Relaxed structures: GeSi2

Hydrostatic pressure was applied to GeSi2. The atoms and the lattice relaxed at each pressure.

GeSi2 (Cm), at 2 GPa, relaxed in PBE (GPAW):
{"group": "Cm", "cell": {"a": 14.498, "b": 3.891, "c": 9.303, "beta": 106.04}, "sites": [["Ge", "2a", 0.0877, 0.5, 0.7425], ["Ge", "2a", 0.2014, 0, 0.4654], ["Ge", "2a", 0.2454, 0.5, 0.9263], ["Ge", "2a", 0.4232, 0.5, 0.4078], ["Si", "2a", 0.0345, 0.5, 0.1308], ["Si", "2a", 0.076, 0, 0.5896], ["Si", "2a", 0.1308, 0, 0.1975], ["Si", "2a", 0.2574, 0, 0.0808], ["Si", "2a", 0.3003, 0.5, 0.538], ["Si", "2a", 0.3698, 0.5, 0.7987], ["Si", "2a", 0.41, 0, 0.2526], ["Si", "2a", 0.4635, 0, 0.87]]}

GeSi2 (Cm), at 4 GPa, relaxed in PBE (GPAW):
{"group": "Cm", "cell": {"a": 14.396, "b": 3.862, "c": 9.237, "beta": 106.06}, "sites": [["Ge", "2a", 0.0876, 0.5, 0.7426], ["Ge", "2a", 0.2014, 0, 0.4654], ["Ge", "2a", 0.2454, 0.5, 0.9262], ["Ge", "2a", 0.4232, 0.5, 0.4078], ["Si", "2a", 0.0345, 0.5, 0.1309], ["Si", "2a", 0.076, 0, 0.5895], ["Si", "2a", 0.1308, 0, 0.1975], ["Si", "2a", 0.2573, 0, 0.0808], ["Si", "2a", 0.3003, 0.5, 0.5379], ["Si", "2a", 0.3698, 0.5, 0.7987], ["Si", "2a", 0.4101, 0, 0.2526], ["Si", "2a", 0.4636, 0, 0.8701]]}

GeSi2 (Cm), at 6 GPa, relaxed in PBE (GPAW):
{"group": "Cm", "cell": {"a": 14.304, "b": 3.837, "c": 9.176, "beta": 106.09}, "sites": [["Ge", "2a", 0.0876, 0.5, 0.7426], ["Ge", "2a", 0.2013, 0, 0.4654], ["Ge", "2a", 0.2454, 0.5, 0.9261], ["Ge", "2a", 0.4231, 0.5, 0.4078], ["Si", "2a", 0.0346, 0.5, 0.131], ["Si", "2a", 0.0761, 0, 0.5895], ["Si", "2a", 0.1308, 0, 0.1975], ["Si", "2a", 0.2573, 0, 0.0808], ["Si", "2a", 0.3003, 0.5, 0.5379], ["Si", "2a", 0.3698, 0.5, 0.7987], ["Si", "2a", 0.4101, 0, 0.2526], ["Si", "2a", 0.4636, 0, 0.8701]]}
